Relaxed structures from a DFT study of Na on Zr's site in ZrO2 (P42/nmc)

They can include metastable forms and reference structures, such as a clean host or a free molecule. Learned potentials proposed many of the starting structures, and made any amorphous part.

A periodic cell (NaO40Zr19, charge -1), relaxed in HSE06:
60
Lattice="3.6008 7.2017 -5.2272 3.6008 7.2017 5.2272 7.2017 -3.6008 -5.2272" pbc="T T T"
O 9.789 2.733 -8.113
O 8.131 4.777 -7.5
Zr 9.985 4.503 -6.632
Zr 6.329 4.515 -6.51
O 6.316 2.686 -5.591
O 6.277 6.38 -5.556
O 9.738 2.766 -5.512
O 9.848 6.239 -5.508
O 13.423 9.906 -5.472
O 4.553 4.548 -5.052
O 8.081 8.139 -5.042
O 8.126 0.901 -4.908
O 7.895 4.546 -4.877
O 11.443 8.056 -4.884
Zr 4.284 2.759 -4.06
Zr 8.14 -0.958 -4.004
Zr 11.636 6.157 -4.011
Zr 4.428 6.367 -3.967
Zr 8.095 9.934 -3.973
Zr 8.011 2.732 -3.918
Zr 8.011 6.379 -3.948
Zr 11.62 9.77 -3.922
Zr 4.593 -0.711 -3.764
O 6.13 2.785 -2.983
O 6.287 10.166 -2.994
O 9.905 10.175 -2.96
O 6.431 -0.712 -2.853
O 2.581 2.607 -2.91
O 9.864 2.76 -2.905
O 6.219 6.142 -2.9
O 9.805 6.21 -2.901
O 4.381 8.097 -2.615
O 8.203 8.223 -2.57
O 4.251 4.488 -2.498
O 4.498 0.902 -2.357
O 8.112 11.847 -2.395
O 8.033 4.35 -2.3
O 11.58 8.176 -2.334
O 8.064 1.171 -2.234
Zr 6.076 4.357 -1.607
Zr 2.645 0.931 -1.402
Zr 9.843 4.518 -1.384
Na 6.289 8.175 -1.387
Zr 6.318 11.724 -1.377
Zr 6.298 0.875 -1.267
Zr 2.545 4.58 -1.282
Zr 9.743 8.074 -1.316
O 2.721 2.741 -0.328
O 6.268 2.75 -0.312
O 9.903 6.315 -0.28
O 6.203 10.11 -0.184
O 7.175 5.42 -0.058
O 0.897 0.914 0.105
O 4.524 4.668 0.102
O 4.469 8.003 0.169
O 8.114 8.136 0.244
O 8.246 4.537 0.305
Zr 4.388 6.311 1.348
O 6.254 6.52 2.195
O 4.416 8.12 2.795

A periodic cell (NaO40Zr19, charge -2, net moment 1 μB), relaxed in HSE06:
60
Lattice="3.6008 7.2017 -5.2272 3.6008 7.2017 5.2272 7.2017 -3.6008 -5.2272" pbc="T T T"
O 9.873 2.578 -8.129
O 8.189 4.564 -7.535
Zr 6.352 4.501 -6.497
Zr 9.99 4.499 -6.512
O 6.346 2.653 -5.56
O 9.865 2.691 -5.524
O 6.364 6.333 -5.512
O 9.848 6.318 -5.537
O 13.56 9.869 -5.489
O 8.096 8.127 -5.013
O 8.158 0.875 -4.915
O 4.655 4.504 -4.913
O 8.054 4.496 -4.906
O 11.565 8.134 -4.914
Zr 4.396 2.672 -3.956
Zr 8.153 -0.947 -3.904
Zr 8.093 2.689 -3.918
Zr 4.508 6.333 -3.91
Zr 11.695 6.319 -3.942
Zr 8.082 6.35 -3.937
Zr 8.133 9.874 -3.899
Zr 11.708 9.932 -3.931
O 6.338 -0.736 -2.911
O 6.269 2.711 -2.944
O 9.904 2.73 -2.909
O 6.299 6.136 -2.929
O 9.883 6.162 -2.908
O 6.33 10.08 -2.926
O 9.944 10.079 -2.925
O 2.631 2.656 -2.838
O 4.361 8.098 -2.5
O 8.246 8.136 -2.528
O 4.495 0.963 -2.36
O 8.121 1.003 -2.276
O 4.415 4.417 -2.332
O 8.097 4.399 -2.29
O 11.624 8.061 -2.325
O 8.14 11.783 -2.282
Zr 6.234 4.433 -1.45
Zr 2.728 0.919 -1.303
Zr 6.305 0.916 -1.329
Zr 2.598 4.517 -1.311
Zr 9.896 4.469 -1.324
Na 6.294 8.147 -1.338
Zr 9.811 8.054 -1.298
Zr 6.343 11.663 -1.308
O 2.777 2.736 -0.261
O 6.274 2.728 -0.307
O 9.956 6.271 -0.297
O 6.16 6.098 -0.172
O 6.305 10.066 -0.112
O 0.982 0.905 0.232
O 8.219 4.506 0.308
O 4.602 4.583 0.305
O 8.156 8.042 0.277
O 4.364 8.124 0.321
Zr 8.16 6.295 1.346
Zr 4.514 6.387 1.383
O 6.358 6.341 2.357
O 4.52 8.034 2.914

A periodic cell (NaO40Zr19, charge -3), relaxed in HSE06:
60
Lattice="3.6008 7.2017 -5.2272 3.6008 7.2017 5.2272 7.2017 -3.6008 -5.2272" pbc="T T T"
O 9.875 2.566 -8.151
O 8.171 4.568 -7.531
Zr 6.36 4.509 -6.5
Zr 9.984 4.529 -6.54
O 6.405 2.678 -5.579
O 9.822 2.722 -5.567
O 9.838 6.335 -5.565
O 6.349 6.341 -5.496
O 13.537 9.823 -5.524
O 8.103 8.155 -5.014
O 8.163 0.88 -4.896
O 4.658 4.489 -4.905
O 8.043 4.524 -4.881
O 11.554 8.112 -4.915
Zr 8.113 -0.977 -3.937
Zr 4.432 2.679 -3.938
Zr 8.098 2.702 -3.909
Zr 4.517 6.303 -3.886
Zr 11.715 6.287 -3.936
Zr 8.091 6.38 -3.938
Zr 8.097 9.9 -3.881
Zr 11.709 9.895 -3.935
O 6.262 2.64 -2.951
O 6.319 -0.749 -2.942
O 9.937 2.751 -2.947
O 6.316 6.151 -2.926
O 9.881 6.152 -2.94
O 6.294 10.055 -2.933
O 9.938 10.069 -2.939
O 2.672 2.706 -2.84
O 4.369 8.092 -2.502
O 8.251 8.126 -2.508
O 4.458 0.923 -2.354
O 8.119 1.015 -2.269
O 8.083 4.366 -2.251
O 4.467 4.475 -2.287
O 11.635 8.059 -2.323
O 8.134 11.733 -2.284
Zr 2.693 0.899 -1.31
Zr 6.292 0.96 -1.348
Zr 9.911 4.432 -1.338
Zr 2.637 4.498 -1.272
Zr 6.271 4.58 -1.31
Na 6.309 8.099 -1.317
Zr 9.831 8.066 -1.302
Zr 6.325 11.624 -1.317
O 2.651 2.665 -0.276
O 6.278 2.77 -0.303
O 9.977 6.265 -0.341
O 6.318 6.162 -0.115
O 6.296 10.038 -0.119
O 0.9 0.848 0.217
O 4.362 4.509 0.312
O 8.269 4.484 0.329
O 4.352 8.107 0.305
O 8.259 8.097 0.306
Zr 4.559 6.321 1.293
Zr 8.083 6.311 1.294
O 6.324 6.298 2.389
O 4.537 8.078 2.873

A periodic cell (NaO40Zr19, charge -2, net moment 1 μB), relaxed in HSE06:
60
Lattice="3.6008 7.2017 -5.2272 3.6008 7.2017 5.2272 7.2017 -3.6008 -5.2272" pbc="T T T"
O 9.873 2.547 -8.147
O 8.19 4.535 -7.565
Zr 6.417 4.492 -6.557
Zr 10.008 4.544 -6.534
O 9.889 2.742 -5.553
O 6.317 2.725 -5.523
O 6.201 6.255 -5.495
O 9.855 6.332 -5.53
O 13.503 9.896 -5.536
O 8.009 8.085 -4.995
O 8.154 0.914 -4.903
O 4.328 4.416 -4.91
O 8.058 4.521 -4.929
O 11.586 8.109 -4.909
Zr 8.13 -0.939 -3.932
Zr 4.512 2.625 -3.85
Zr 8.122 2.715 -3.919
Zr 4.49 6.329 -3.896
Zr 8.074 6.334 -3.899
Zr 11.68 6.313 -3.891
Zr 8.097 9.864 -3.914
Zr 11.713 9.889 -3.935
O 6.329 -0.771 -2.914
O 2.669 2.667 -2.869
O 6.313 2.671 -2.912
O 9.94 2.693 -2.937
O 6.286 6.124 -2.931
O 9.884 6.161 -2.912
O 9.938 10.02 -2.906
O 6.312 10.077 -2.925
O 4.376 8.069 -2.528
O 8.251 8.111 -2.504
O 4.494 0.96 -2.32
O 8.114 0.996 -2.287
O 4.483 4.434 -2.275
O 8.099 4.422 -2.295
O 11.64 8.045 -2.3
O 8.19 11.788 -2.32
Zr 6.377 11.775 -1.43
Zr 2.686 0.877 -1.301
Zr 6.32 0.93 -1.321
Zr 2.669 4.5 -1.274
Zr 9.911 4.494 -1.329
Zr 6.28 4.552 -1.29
Na 6.322 8.068 -1.343
Zr 9.827 8.114 -1.295
O 2.655 2.671 -0.281
O 6.24 2.726 -0.274
O 9.95 6.291 -0.314
O 6.372 10.08 -0.168
O 6.301 6.162 -0.118
O 0.906 0.883 0.215
O 4.375 4.499 0.319
O 8.202 4.483 0.295
O 8.247 8.089 0.318
O 4.438 8.161 0.28
Zr 4.604 6.33 1.265
Zr 8.116 6.299 1.278
O 6.375 6.343 2.386
O 4.517 8.051 2.868

A periodic cell (NaO40Zr19, charge +1, net moment 2 μB), relaxed in HSE06:
60
Lattice="3.6008 7.2017 -5.2272 3.6008 7.2017 5.2272 7.2017 -3.6008 -5.2272" pbc="T T T"
O 10.005 2.967 -8.146
O 7.847 4.328 -7.733
Zr 9.511 4.523 -6.596
Zr 6.167 4.52 -6.478
O 6.336 2.693 -5.551
O 9.709 6.347 -5.622
O 9.849 2.765 -5.522
O 6.266 6.29 -5.475
O 13.507 9.812 -5.527
O 8.03 4.528 -5.051
O 8.022 8.168 -5.071
O 8.105 0.97 -5.029
O 4.584 4.427 -4.985
O 11.606 8.124 -5.025
Zr 8.043 -0.821 -4.042
Zr 4.512 2.572 -3.993
Zr 4.603 6.18 -3.963
Zr 8.178 6.367 -3.974
Zr 11.812 9.961 -4.045
Zr 8.079 2.743 -3.944
Zr 7.905 9.891 -3.938
Zr 11.872 6.485 -3.793
O 6.313 -1.26 -2.988
O 9.977 6.288 -2.979
O 9.827 9.743 -2.973
O 6.269 2.721 -2.927
O 9.867 2.702 -2.907
O 6.36 6.33 -2.891
O 6.178 9.92 -2.863
O 2.81 2.672 -2.761
O 8.37 8.234 -2.583
O 4.523 0.804 -2.429
O 7.989 0.867 -2.412
O 8.125 4.528 -2.436
O 11.842 8.147 -2.445
O 8.036 11.693 -2.384
O 4.514 4.635 -2.344
Zr 9.898 4.44 -1.374
Zr 6.344 4.639 -1.351
Zr 2.717 0.898 -1.291
Zr 6.255 1.029 -1.289
Zr 2.788 4.556 -1.251
Na 6.63 8.082 -1.315
Zr 10.011 8.09 -1.315
Zr 6.157 11.556 -1.322
O 4.498 8.125 -1.004
O 10.146 6.263 -0.421
O 6.336 2.821 -0.325
O 2.632 2.73 -0.248
O 6.259 9.995 -0.058
O 6.273 6.163 -0.028
O 8.267 4.535 0.154
O 8.331 8.007 0.232
O 4.354 4.492 0.27
O 4.403 8.138 0.289
O 0.998 0.86 0.455
Zr 8.004 6.281 1.283
Zr 4.536 6.147 1.422
O 6.285 6.285 2.473
O 4.533 8.079 2.869

A periodic cell (NaO40Zr19, charge +2, net moment 1 μB), relaxed in HSE06:
60
Lattice="3.6008 7.2017 -5.2272 3.6008 7.2017 5.2272 7.2017 -3.6008 -5.2272" pbc="T T T"
O 10.057 2.949 -8.165
O 7.804 4.227 -7.782
Zr 9.499 4.479 -6.64
Zr 6.135 4.441 -6.49
O 9.664 6.315 -5.677
O 6.347 2.668 -5.459
O 9.823 2.75 -5.546
O 6.299 6.238 -5.489
O 13.491 9.803 -5.537
O 8.026 4.471 -5.098
O 8.096 0.929 -5.023
O 4.57 4.407 -5.003
O 11.606 8.111 -5.042
O 8.004 8.153 -4.959
O 4.682 8.031 -4.799
Zr 8.155 6.244 -4.07
Zr 11.914 9.947 -4.109
Zr 8.017 -0.871 -4.034
Zr 4.54 2.544 -3.994
Zr 4.678 6.164 -3.965
Zr 7.824 9.97 -4.03
Zr 8.054 2.702 -3.937
Zr 11.878 6.48 -3.77
O 6.286 -1.34 -3.035
O 9.876 6.542 -2.975
O 9.864 2.707 -2.916
O 6.419 6.377 -2.883
O 6.137 9.913 -2.878
O 2.824 2.694 -2.763
O 6.266 2.71 -2.848
O 9.637 9.676 -2.784
O 8.135 4.525 -2.487
O 11.868 8.194 -2.47
O 4.512 0.791 -2.385
O 7.957 0.847 -2.409
O 4.569 4.652 -2.363
O 8.006 11.695 -2.427
O 8.513 8.868 -2.342
Zr 9.879 4.394 -1.398
Zr 2.69 0.886 -1.271
Zr 2.827 4.585 -1.312
Zr 6.368 4.639 -1.329
Na 6.671 8.089 -1.338
Zr 6.142 11.492 -1.337
Zr 6.246 1.042 -1.244
Zr 10.107 8.021 -1.24
O 4.496 8.133 -1.013
O 10.227 6.188 -0.454
O 2.655 2.751 -0.275
O 6.321 2.831 -0.214
O 6.278 6.177 -0.02
O 6.246 9.965 -0.045
O 8.267 4.543 0.1
O 4.364 4.546 0.218
O 8.377 7.951 0.253
O 4.363 8.156 0.276
Zr 7.964 6.264 1.307
Zr 4.526 6.175 1.414
O 6.254 6.287 2.492
O 4.504 8.16 2.816

A periodic cell (NaO40Zr19, charge +3, net moment 2 μB), relaxed in DD-RSH-CAM:
60
Lattice="3.6008 7.2017 -5.2272 3.6008 7.2017 5.2272 7.2017 -3.6008 -5.2272" pbc="T T T"
O 10.076 2.942 -8.155
O 7.751 4.134 -7.789
Zr 9.448 4.485 -6.653
Zr 6.162 4.546 -6.421
O 9.646 6.326 -5.675
O 6.332 2.661 -5.587
O 9.691 2.771 -5.577
O 13.534 9.828 -5.554
O 6.326 6.305 -5.438
O 7.981 4.499 -5.106
O 8.062 0.909 -4.994
O 4.639 4.443 -4.957
O 11.623 8.145 -5.042
O 8.015 8.187 -4.954
O 4.736 8.058 -4.704
Zr 8.172 6.257 -4.074
Zr 11.992 9.979 -4.142
Zr 7.99 -0.884 -3.995
Zr 4.548 2.56 -4.015
Zr 8.082 2.704 -3.964
Zr 4.724 6.193 -3.919
Zr 11.891 6.51 -3.801
O 6.247 -1.362 -3.028
O 9.894 6.524 -2.952
O 9.887 2.641 -2.925
O 6.275 2.738 -2.893
O 9.479 9.291 -2.898
O 6.139 9.967 -2.898
O 2.828 2.718 -2.805
O 6.467 6.369 -2.843
O 8.17 4.503 -2.523
O 11.853 8.207 -2.469
O 8.107 11.601 -2.451
O 4.517 0.829 -2.39
O 7.933 0.841 -2.384
O 8.435 8.708 -2.406
O 4.592 4.692 -2.326
Zr 9.889 4.398 -1.435
Zr 6.413 4.632 -1.353
Zr 6.135 11.525 -1.379
Zr 2.718 0.921 -1.27
Zr 2.823 4.642 -1.349
Na 6.597 8.066 -1.281
Zr 6.229 1.072 -1.232
Zr 10.153 7.968 -1.185
O 4.437 8.119 -0.942
O 10.242 6.148 -0.421
O 2.653 2.782 -0.315
O 6.283 2.862 -0.2
O 6.27 10.011 -0.084
O 6.273 6.139 0.025
O 8.279 4.552 0.068
O 4.272 4.62 0.222
O 8.38 7.949 0.246
O 4.359 8.141 0.349
Zr 4.153 2.847 1.115
Zr 7.971 6.273 1.292
Zr 4.593 6.179 1.469
O 6.304 6.282 2.546
O 4.534 8.124 2.853

A periodic cell (NaO40Zr19, net moment 1 μB), relaxed in DD-RSH-CAM:
60
Lattice="3.6008 7.2017 -5.2272 3.6008 7.2017 5.2272 7.2017 -3.6008 -5.2272" pbc="T T T"
O 9.84 2.563 -8.1
O 8.151 4.496 -7.617
Zr 9.937 4.541 -6.684
Zr 6.402 4.482 -6.566
O 6.319 2.749 -5.465
O 10.247 2.886 -5.503
O 6.107 6.212 -5.505
O 9.981 6.267 -5.503
O 13.559 9.989 -5.504
O 8.095 4.498 -4.988
O 8.025 7.988 -5.041
O 8.329 1.006 -4.881
O 11.81 8.13 -4.906
Zr 11.688 9.964 -3.954
Zr 8.172 -0.89 -3.915
Zr 8.101 2.749 -3.867
Zr 4.447 6.325 -3.942
Zr 8.059 6.259 -3.89
Zr 8.06 9.747 -3.944
Zr 4.563 2.7 -3.78
Zr 11.652 6.519 -3.667
O 6.282 6.094 -2.966
O 6.295 -0.801 -2.907
O 9.918 2.627 -2.879
O 6.338 2.716 -2.86
O 9.906 10 -2.881
O 6.338 10.095 -2.87
O 2.692 2.747 -2.842
O 9.838 6.212 -2.846
O 4.36 8.062 -2.609
O 8.222 8.114 -2.546
O 8.075 0.94 -2.281
O 4.503 0.977 -2.341
O 8.128 4.444 -2.314
O 4.514 4.453 -2.289
O 8.193 11.878 -2.332
O 11.619 8.044 -2.237
Na 6.33 7.874 -1.561
Zr 6.33 11.889 -1.418
Zr 2.651 0.855 -1.313
Zr 6.289 0.854 -1.312
Zr 6.313 4.527 -1.287
Zr 9.939 4.596 -1.295
Zr 9.75 8.184 -1.302
Zr 2.742 4.539 -1.223
O 2.701 2.653 -0.259
O 6.313 2.669 -0.25
O 9.956 6.394 -0.273
O 6.244 6.148 -0.093
O 5.676 9.364 -0.111
O 4.821 8.425 0.128
O 0.92 0.939 0.162
O 4.403 4.401 0.31
O 8.197 4.54 0.267
O 8.158 8.188 0.275
O 7.703 11.484 0.251
Zr 8.094 6.398 1.24
Zr 4.613 6.113 1.346
O 6.399 6.366 2.407
O 4.497 8.098 2.783

A periodic cell (NaO40Zr19, charge -1), relaxed in DD-RSH-CAM:
60
Lattice="3.6008 7.2017 -5.2272 3.6008 7.2017 5.2272 7.2017 -3.6008 -5.2272" pbc="T T T"
O 9.788 2.728 -8.128
O 8.131 4.781 -7.489
Zr 9.981 4.498 -6.63
Zr 6.33 4.517 -6.507
O 6.321 2.69 -5.602
O 6.282 6.38 -5.57
O 9.736 2.762 -5.526
O 9.853 6.238 -5.523
O 13.424 9.905 -5.489
O 4.556 4.551 -5.037
O 8.081 8.137 -5.031
O 8.13 0.902 -4.896
O 7.896 4.546 -4.87
O 11.429 8.054 -4.869
Zr 4.279 2.767 -4.058
Zr 8.138 -0.957 -4.004
Zr 11.631 6.154 -4.011
Zr 4.426 6.369 -3.967
Zr 8.099 9.93 -3.976
Zr 8.011 2.734 -3.914
Zr 8.01 6.378 -3.949
Zr 11.618 9.766 -3.922
Zr 4.589 -0.709 -3.761
O 6.129 2.795 -2.993
O 6.291 10.169 -3.006
O 9.906 10.182 -2.975
O 6.429 -0.707 -2.867
O 2.578 2.597 -2.923
O 9.864 2.758 -2.918
O 6.219 6.134 -2.916
O 9.803 6.201 -2.917
O 4.371 8.097 -2.61
O 8.213 8.225 -2.564
O 4.25 4.482 -2.48
O 8.114 11.856 -2.379
O 4.498 0.893 -2.343
O 8.033 4.34 -2.293
O 11.578 8.183 -2.321
O 8.063 1.167 -2.225
Zr 6.082 4.351 -1.607
Zr 2.642 0.93 -1.405
Zr 9.841 4.517 -1.385
Na 6.287 8.199 -1.394
Zr 6.319 11.729 -1.381
Zr 6.299 0.868 -1.267
Zr 2.543 4.578 -1.279
Zr 9.743 8.077 -1.31
O 2.715 2.738 -0.34
O 6.261 2.745 -0.326
O 9.909 6.313 -0.297
O 6.206 10.124 -0.187
O 7.186 5.412 -0.057
O 0.902 0.912 0.117
O 4.522 4.662 0.121
O 4.455 8.003 0.183
O 8.249 4.54 0.314
O 8.131 8.143 0.261
Zr 4.39 6.308 1.352
O 6.253 6.527 2.184
O 4.413 8.117 2.807

A periodic cell (NaO40Zr19, charge -2, net moment 1 μB), relaxed in DD-RSH-CAM:
60
Lattice="3.6008 7.2017 -5.2272 3.6008 7.2017 5.2272 7.2017 -3.6008 -5.2272" pbc="T T T"
O 9.868 2.574 -8.123
O 8.204 4.581 -7.513
Zr 6.375 4.498 -6.52
Zr 9.997 4.5 -6.511
O 6.412 2.68 -5.577
O 6.378 6.333 -5.568
O 9.865 2.698 -5.52
O 9.856 6.315 -5.536
O 13.526 9.863 -5.489
O 8.087 8.134 -4.998
O 8.165 0.875 -4.871
O 4.653 4.515 -4.91
O 8.059 4.513 -4.874
O 11.528 8.125 -4.87
Zr 8.164 -0.97 -3.92
Zr 4.382 2.711 -3.949
Zr 8.075 2.705 -3.902
Zr 4.49 6.325 -3.899
Zr 11.69 6.299 -3.936
Zr 8.083 6.365 -3.934
Zr 8.129 9.9 -3.909
Zr 11.708 9.929 -3.927
O 6.374 -0.73 -2.907
O 6.242 2.742 -2.945
O 9.905 2.726 -2.913
O 6.292 6.124 -2.937
O 9.878 6.136 -2.915
O 6.322 10.078 -2.931
O 9.943 10.089 -2.936
O 2.637 2.63 -2.843
O 4.367 8.085 -2.497
O 8.266 8.128 -2.51
O 4.49 0.908 -2.347
O 4.402 4.418 -2.318
O 8.086 4.363 -2.26
O 11.633 8.038 -2.282
O 8.139 11.786 -2.275
O 8.113 1.049 -2.233
Zr 6.223 4.401 -1.436
Na 6.314 8.227 -1.362
Zr 2.713 0.919 -1.324
Zr 6.303 0.902 -1.312
Zr 2.604 4.504 -1.268
Zr 9.895 4.461 -1.33
Zr 9.817 8.074 -1.285
Zr 6.343 11.675 -1.317
O 2.7 2.691 -0.272
O 6.258 2.72 -0.31
O 6.347 6.185 -0.259
O 9.93 6.266 -0.296
O 6.296 10.092 -0.108
O 0.947 0.874 0.232
O 4.518 4.535 0.307
O 8.191 4.504 0.339
O 4.372 8.109 0.316
O 8.245 8.119 0.302
Zr 4.47 6.335 1.338
Zr 8.206 6.343 1.322
O 6.345 6.291 2.214
O 4.516 8.012 2.909

A periodic cell (NaO40Zr19, charge -3), relaxed in DD-RSH-CAM:
60
Lattice="3.6008 7.2017 -5.2272 3.6008 7.2017 5.2272 7.2017 -3.6008 -5.2272" pbc="T T T"
O 9.873 2.556 -8.168
O 8.17 4.569 -7.519
Zr 6.364 4.507 -6.497
Zr 9.976 4.531 -6.535
O 6.404 2.679 -5.589
O 9.819 2.722 -5.581
O 9.842 6.339 -5.581
O 6.356 6.34 -5.507
O 13.538 9.826 -5.539
O 8.096 8.155 -5.001
O 8.167 0.882 -4.882
O 4.662 4.489 -4.89
O 8.039 4.522 -4.869
O 11.544 8.115 -4.899
Zr 8.112 -0.973 -3.943
Zr 4.435 2.683 -3.93
Zr 8.098 2.702 -3.911
Zr 4.513 6.299 -3.888
Zr 11.711 6.291 -3.937
Zr 8.096 6.378 -3.945
Zr 8.1 9.902 -3.889
Zr 11.705 9.897 -3.935
O 6.321 -0.744 -2.959
O 6.265 2.636 -2.964
O 9.935 2.757 -2.959
O 9.883 6.147 -2.956
O 9.937 10.077 -2.951
O 2.669 2.698 -2.852
O 6.318 6.146 -2.936
O 6.294 10.061 -2.941
O 4.351 8.091 -2.504
O 8.268 8.125 -2.506
O 4.459 0.927 -2.345
O 8.118 1.019 -2.256
O 4.462 4.478 -2.27
O 11.638 8.057 -2.305
O 8.137 11.729 -2.267
O 8.083 4.369 -2.242
Zr 2.698 0.9 -1.31
Zr 6.29 0.962 -1.35
Zr 9.91 4.433 -1.342
Zr 2.637 4.497 -1.268
Zr 6.267 4.572 -1.314
Na 6.308 8.099 -1.316
Zr 9.838 8.067 -1.299
Zr 6.326 11.628 -1.32
O 9.976 6.261 -0.355
O 2.645 2.664 -0.286
O 6.276 2.769 -0.318
O 6.32 6.145 -0.114
O 6.297 10.054 -0.118
O 0.908 0.846 0.228
O 4.356 4.51 0.331
O 8.279 4.485 0.341
O 4.347 8.105 0.314
O 8.264 8.096 0.314
Zr 4.557 6.316 1.296
Zr 8.086 6.307 1.3
O 6.323 6.306 2.379
O 4.538 8.073 2.884

A periodic cell (NaO40Zr19, charge -2, net moment 1 μB), relaxed in DD-RSH-CAM:
60
Lattice="3.6008 7.2017 -5.2272 3.6008 7.2017 5.2272 7.2017 -3.6008 -5.2272" pbc="T T T"
O 9.87 2.536 -8.161
O 8.197 4.543 -7.549
Zr 6.425 4.497 -6.552
Zr 10.011 4.542 -6.528
O 9.877 2.739 -5.565
O 6.321 2.728 -5.531
O 6.218 6.261 -5.507
O 9.853 6.336 -5.54
O 13.507 9.899 -5.548
O 8.004 8.088 -4.983
O 8.152 0.915 -4.887
O 4.323 4.426 -4.895
O 8.055 4.521 -4.91
O 11.574 8.109 -4.887
Zr 8.134 -0.943 -3.934
Zr 4.518 2.639 -3.852
Zr 8.127 2.714 -3.91
Zr 4.486 6.321 -3.907
Zr 8.07 6.335 -3.899
Zr 11.663 6.304 -3.886
Zr 8.102 9.865 -3.916
Zr 11.712 9.889 -3.932
O 6.333 -0.762 -2.924
O 2.665 2.669 -2.9
O 6.314 2.674 -2.924
O 9.947 2.677 -2.942
O 6.282 6.119 -2.943
O 9.877 6.149 -2.922
O 9.94 10.03 -2.913
O 6.317 10.08 -2.939
O 4.366 8.071 -2.521
O 8.258 8.111 -2.498
O 4.498 0.975 -2.307
O 8.121 1.003 -2.268
O 4.48 4.423 -2.262
O 8.1 4.417 -2.276
O 11.632 8.038 -2.283
O 8.204 11.797 -2.309
Na 6.319 8.039 -1.358
Zr 6.393 11.788 -1.435
Zr 2.689 0.879 -1.307
Zr 6.324 0.934 -1.324
Zr 2.664 4.503 -1.274
Zr 6.281 4.547 -1.298
Zr 9.914 4.5 -1.332
Zr 9.825 8.114 -1.286
O 2.647 2.673 -0.301
O 6.242 2.73 -0.282
O 9.948 6.291 -0.322
O 6.334 10.059 -0.203
O 6.3 6.153 -0.125
O 0.91 0.881 0.224
O 4.371 4.497 0.33
O 8.212 4.484 0.312
O 4.422 8.148 0.291
O 8.248 8.096 0.325
Zr 4.612 6.324 1.269
Zr 8.123 6.304 1.278
O 6.384 6.355 2.373
O 4.518 8.054 2.877

A periodic cell (NaO40Zr19, charge +1, net moment 2 μB), relaxed in DD-RSH-CAM:
60
Lattice="3.6008 7.2017 -5.2272 3.6008 7.2017 5.2272 7.2017 -3.6008 -5.2272" pbc="T T T"
O 10 2.974 -8.161
O 7.838 4.327 -7.73
Zr 9.497 4.52 -6.609
Zr 6.162 4.525 -6.465
O 6.338 2.687 -5.572
O 9.688 6.342 -5.649
O 9.832 2.773 -5.547
O 6.265 6.296 -5.485
O 13.497 9.814 -5.536
O 8.029 4.527 -5.054
O 8.02 8.168 -5.065
O 8.106 0.963 -5.014
O 4.606 4.432 -4.955
O 11.604 8.129 -5.015
O 4.61 8.061 -4.744
Zr 11.822 9.969 -4.052
Zr 8.037 -0.833 -4.045
Zr 4.517 2.566 -4.003
Zr 8.081 2.742 -3.959
Zr 4.617 6.186 -3.951
Zr 8.19 6.365 -3.986
Zr 7.894 9.88 -3.934
Zr 11.885 6.495 -3.794
O 6.307 -1.268 -3.001
O 9.983 6.288 -3.006
O 9.823 9.741 -2.993
O 6.269 2.724 -2.947
O 9.866 2.701 -2.925
O 6.373 6.322 -2.898
O 6.178 9.932 -2.866
O 2.817 2.676 -2.771
O 8.379 8.229 -2.574
O 4.525 0.808 -2.423
O 7.985 0.866 -2.398
O 8.131 4.523 -2.434
O 11.845 8.145 -2.437
O 8.037 11.692 -2.363
O 4.509 4.661 -2.312
Zr 9.901 4.439 -1.384
Zr 6.351 4.637 -1.366
Zr 2.719 0.897 -1.293
Zr 6.253 1.033 -1.292
Na 6.629 8.083 -1.312
Zr 10.02 8.086 -1.315
Zr 6.151 11.564 -1.33
Zr 2.784 4.55 -1.24
O 4.493 8.133 -0.95
O 10.165 6.258 -0.442
O 2.628 2.723 -0.255
O 6.337 2.825 -0.345
O 6.26 10.008 -0.064
O 6.265 6.148 -0.033
O 8.274 4.54 0.156
O 8.331 8.001 0.236
O 4.324 4.488 0.303
O 4.405 8.14 0.333
Zr 7.994 6.283 1.281
Zr 4.534 6.143 1.431
O 6.286 6.279 2.465
O 4.538 8.073 2.89

A periodic cell (NaO40Zr19, charge +2, net moment 1 μB), relaxed in DD-RSH-CAM:
60
Lattice="3.6008 7.2017 -5.2272 3.6008 7.2017 5.2272 7.2017 -3.6008 -5.2272" pbc="T T T"
O 10.057 2.955 -8.181
O 7.803 4.225 -7.778
Zr 9.49 4.477 -6.65
Zr 6.131 4.441 -6.487
O 9.656 6.312 -5.692
O 9.815 2.752 -5.573
O 13.484 9.804 -5.554
O 6.351 2.666 -5.476
O 6.297 6.238 -5.497
O 8.031 4.471 -5.099
O 8.087 0.926 -5.016
O 4.591 4.409 -4.981
O 8.004 8.15 -4.955
O 11.603 8.121 -5.029
O 4.688 8.031 -4.782
Zr 8.165 6.243 -4.078
Zr 11.931 9.956 -4.113
Zr 8.01 -0.878 -4.043
Zr 4.542 2.545 -3.998
Zr 8.055 2.704 -3.95
Zr 4.691 6.167 -3.958
Zr 7.814 9.958 -4.022
Zr 11.886 6.492 -3.773
O 6.282 -1.343 -3.043
O 9.883 6.539 -2.989
O 6.266 2.709 -2.87
O 9.865 2.714 -2.936
O 6.431 6.368 -2.895
O 6.13 9.929 -2.887
O 2.829 2.702 -2.776
O 9.618 9.666 -2.792
O 8.138 4.521 -2.484
O 11.871 8.19 -2.458
O 4.512 0.797 -2.38
O 7.953 0.852 -2.399
O 8.003 11.699 -2.406
O 4.571 4.672 -2.339
O 8.512 8.86 -2.342
Zr 9.881 4.396 -1.405
Zr 2.693 0.881 -1.273
Zr 2.831 4.575 -1.303
Zr 6.376 4.632 -1.337
Na 6.663 8.089 -1.33
Zr 6.131 11.5 -1.344
Zr 6.245 1.041 -1.25
Zr 10.112 8.025 -1.249
O 4.493 8.134 -0.948
O 10.228 6.192 -0.465
O 2.658 2.743 -0.282
O 6.318 2.832 -0.237
O 6.241 9.982 -0.054
O 6.278 6.157 -0.024
O 8.272 4.542 0.103
O 4.34 4.538 0.246
O 8.37 7.954 0.258
O 4.37 8.153 0.333
Zr 7.961 6.266 1.297
Zr 4.528 6.166 1.42
O 6.26 6.282 2.481
O 4.51 8.155 2.846
